MgBH5 (C2/c)

This crystal was derived from ZnBF5 (C2/c) by replacing F by H, then replacing Zn by Mg.

How was it computed?
HSE06: hybrid DFT (VASP), gave the structure
r2SCAN: meta-GGA DFT (VASP), relaxed for itself
RPA@r2SCAN: random-phase approximation (VASP), at the HSE06 geometry

Computing times, on virtual CPUs of a shared Intel Xeon server
Method | k-points | One run
HSE06 (VASP) | 4×4×3 | not given
r2SCAN (VASP) | 6×6×5 | not given
GLLB-SC (GPAW) | 6×6×5 | 1.9 min on 2 CPUs
B3PW91 (VASP) | 4×4×3 | not given
RPA@r2SCAN (VASP) | n/a | not given
HSE06+BSE (VASP) | 7×7×6 | not given
One run is the wall time to compute the 14-atom cell from scratch, at fixed geometry with those k-points, plus any analysis of its bands, orbitals and charges, which differs between methods. Semilocal runs correct the energies, forces and stresses of HSE06 (VASP) for a coarse k-mesh, and a single run's time leaves them out. The time of a method with +BSE in its name includes its semilocal bands and screening, but not the run whose gap it borrows. The RPA's time for a cell covers about twenty starts of its program, on the primitive cell and several k-meshes, which count as one run.

The RPA's numerical error is about 5 meV per atom in a crystal with a clear gap and 15 in one without, or at times three times that, so it doesn't resolve smaller differences. The HSE06 k-mesh is coarse, which can put its gap about 0.05 eV off.

Where are the atoms?
The crystal is monoclinic, C2/c (No. 15), with a = 6.404 Å, b = 6.926 Å, c = 6.435 Å, β = 119.1°. Its sites are B 4e (0, 0.103, 3/4); H 4e (0, 0.360, 1/4), 8f (0.317, 0.492, 0.166), 8f (0.490, 0.293, 0.093); Mg 4d (1/4, 3/4, 0).

What does the calculation predict?
Property | HSE06 | r2SCAN | RPA@r2SCAN
Band gap (eV) | 5.59 | 4.91 | n/a
Formation energy (eV/atom) | −0.161 | −0.187 | −0.186
Volume per atom (Å³) | 8.91 | 8.73 | n/a
Harmonic-mean electron mass (m_e) | 0.608 | 0.609 | n/a
Harmonic-mean hole mass (m_e) | 1.36 | 1.43 | n/a

In HSE06 the gap is indirect; the conduction edge is mainly Mg s. GLLB-SC in the program GPAW disagrees on the band gap, giving 8.21 eV. The machine-learned potential SevenNet-l3i5 disagrees on the volume per atom, giving 9.55 Å³. TASK in the program GPAW has no result, as it didn't converge within the allowed steps. Excitons were added by the Bethe-Salpeter equation (HSE06+BSE, in VASP), on r2SCAN bands moved rigidly to the gap of HSE06. In tests, such excitons' binding energies lay 10 to 90% above those of published calculations. The ions are held still. In a polar crystal their screening weakens the real binding, at times severalfold if it is well under 1 eV. The equation's k-mesh and limited bands can put its refractive index 5% off, or 10% near the absorption edge. HSE06's gap is often 1 to 3 eV too narrow in a wide-gap crystal, and about 1 eV in a thin film, which puts the excitons too low by as much, and an index up to 15% too high. In HSE06+BSE, the lowest direct exciton's binding energy is 1.21 eV, the lowest bright exciton's energy is 5.10 eV and the mean refractive index at 589 nm is 1.87. The binding energy counts from the smallest direct gap, and that exciton is dark or weak.

What is known of its stability?
At 0 K, the machine-learned potential SevenNet-l3i5 finds it unstable, with imaginary vibration at the zone centre (down to 91i cm⁻¹).